Relaxed structures: SrHgGeSe4

In SrHgGeSe4, every Hg atom was replaced by Zn or Cd. Each began in the structure of SrHgGeSe4, and the atoms and the lattice relaxed within its symmetry.

SrZnGeSe4 (Ama2), relaxed in r2SCAN (VASP):
{"group": "Ama2", "cell": {"a": 10.934, "b": 10.812, "c": 6.443}, "sites": [["Ge", "4b", 0.25, 0.2785, 0.987], ["Se", "4b", 0.25, 0.0962, 0.778], ["Se", "4b", 0.25, 0.4415, 0.7492], ["Se", "8c", 0.0827, 0.2577, 0.2203], ["Sr", "4a", 0, 0, 0.9906], ["Zn", "4b", 0.25, 0.1519, 0.4173]]}

SrZnGeSe4 (Ama2), relaxed in PBEsol (VASP):
{"group": "Ama2", "cell": {"a": 10.806, "b": 10.696, "c": 6.353}, "sites": [["Ge", "4b", 0.25, 0.2773, 0.9874], ["Se", "4b", 0.25, 0.0905, 0.7795], ["Se", "4b", 0.25, 0.4397, 0.7395], ["Se", "8c", 0.0796, 0.257, 0.2239], ["Sr", "4a", 0, 0, 0.9926], ["Zn", "4b", 0.25, 0.1493, 0.416]]}

SrCdGeSe4 (Ama2), relaxed in PBEsol (VASP):
{"group": "Ama2", "cell": {"a": 10.837, "b": 10.657, "c": 6.62}, "sites": [["Cd", "4b", 0.25, 0.1603, 0.4327], ["Ge", "4b", 0.25, 0.2797, 0.9867], ["Se", "4b", 0.25, 0.0858, 0.8032], ["Se", "4b", 0.25, 0.4341, 0.7342], ["Se", "8c", 0.0745, 0.2679, 0.2033], ["Sr", "4a", 0, 0, 0.9995]]}
